Crystal record: CsKNa2Hg4P4 (I4mm)

This crystal was built from KNaMg2Bi2 (P4mm) by replacing 50% of the K by Cs in an ordered pattern, then replacing Bi by P, then replacing Mg by Hg.

r2SCAN: meta-GGA DFT (VASP), gave the structure
M06-SX: hybrid DFT (VASP), at the r2SCAN geometry
PBEsol: plane-wave DFT (VASP), relaxed for itself
PET-OMAD-S: machine-learned potential, relaxed for itself

Computing times, on virtual CPUs of a shared Intel Xeon server
Method | k-points | One run
r2SCAN (VASP) | 4×4×4 | not given
r2SCAN (GPAW) | 4×4×4 | 7.5 min on 8 CPUs
PBEsol (VASP) | 4×4×4 | not given
LAK (VASP) | 4×4×4 | not given
M06-SX (VASP) | 2×2×2 | not given
PET-OMAD-S | n/a | under 1 s on 1 CPU
One run is the wall time to compute the 12-atom cell from scratch, at fixed geometry with those k-points, plus any analysis of its bands, orbitals and charges, which differs between methods.

A machine-learned potential finds that this structure, once disturbed, distorts and gains at least 16 meV per atom. Spin-orbit coupling is left out of the properties listed below, though the crystal holds Hg. The formation energy's elemental references include orthorhombic P. M06-SX is a screened hybrid meta-GGA of the Minnesota family, meant for both molecules and solids.

The crystal is tetragonal (I4mm). Its primitive cell in extended XYZ format, in Å:
12
Lattice="-4.4516 4.4516 0 -4.4516 -4.4516 0 4.4516 0 8.2258" pbc="T T T"
Na -2.226 -2.226 2.952
Na -2.226 2.226 2.952
Hg 2.251 0 5.225
Hg -2.251 0 5.225
Hg 0 2.251 5.225
Hg 0 -2.251 5.225
Cs 0 0 0.108
K 0 0 8.072
P 0 0 3.598
P -4.452 0 3.402
P -2.226 -2.226 6.772
P -2.226 2.226 6.772

Band gap (eV): r2SCAN gives 0.00, M06-SX gives 0.39, PBEsol gives 0.00
Formation energy (eV/atom): r2SCAN gives −0.149, PBEsol gives −0.128, PET-OMAD-S gives −0.143
Volume per atom (Å³): r2SCAN gives 27.17, PBEsol gives 26.08, PET-OMAD-S gives 26.17

It has no band gap in r2SCAN.

At 0 K, PET-OMAD-S finds it unstable, with imaginary vibration at the zone centre (down to 28i cm⁻¹).